Crystal record: Cu2Pb3Se3Te2 (R-3m)

This crystal was modelled from Sn2Ge3Se3Te2 (R-3m; itself made from GeSe by substitution) by replacing Ge by Pb, then replacing Sn by Cu.

We optimised the atoms and lattice with plane-wave r2SCAN in VASP, keeping the symmetry. For comparison we relaxed it with PBEsol (VASP) and the machine-learned potential PET-OMat-S.

Computing times, on virtual CPUs of a shared AMD EPYC server
Method | k-points | One run
r2SCAN (VASP) | 8×8×8 | 5.8 min on 16 CPUs
PBEsol (VASP) | 8×8×8 | 2 min on 12 CPUs
HSE06 (VASP) | 4×4×4 | 51 min on 16 CPUs
PET-OMat-S | n/a | under 1 s on 1 CPU
One run is the wall time to compute the 10-atom cell from scratch, at fixed geometry with those k-points, plus any analysis of its bands, orbitals and charges, which differs between methods.

A machine-learned potential finds that this structure, once disturbed, distorts and gains at least 86 meV per atom. The density of states is a broadened average over interpolated bands, and can be 20% or more from the value at the Fermi level itself.

The crystal is trigonal (R-3m). Its primitive cell in fractional coordinates:
a, b, c = 4.123, 4.123, 17.525 Å; α, β, γ = 96.75°, 96.75°, 60°
Pb 0.9153 0.9153 0.7458
Pb 0.5 0.5 0.5
Pb 0.0847 0.0847 0.2542
Se 0.3833 0.3833 0.15
Se 0 0 0
Se 0.6167 0.6167 0.85
Cu 0.6912 0.6912 0.0737
Cu 0.3088 0.3088 0.9263
Te 0.2069 0.2069 0.6208
Te 0.7931 0.7931 0.3792

At 0 K, PET-OMat-S finds it unstable against strain.

Property | r2SCAN | PBEsol | PET-OMat-S
Formation energy (eV/atom) | −0.218 | −0.148 | −0.171
Volume per atom (Å³) | 25.56 | 24.40 | 25.72
Density of states at E_F (states/eV per atom) | 0.69 | 0.64 | n/a

It has no band gap in r2SCAN, and the states at the Fermi level are mainly Se p and Cu d.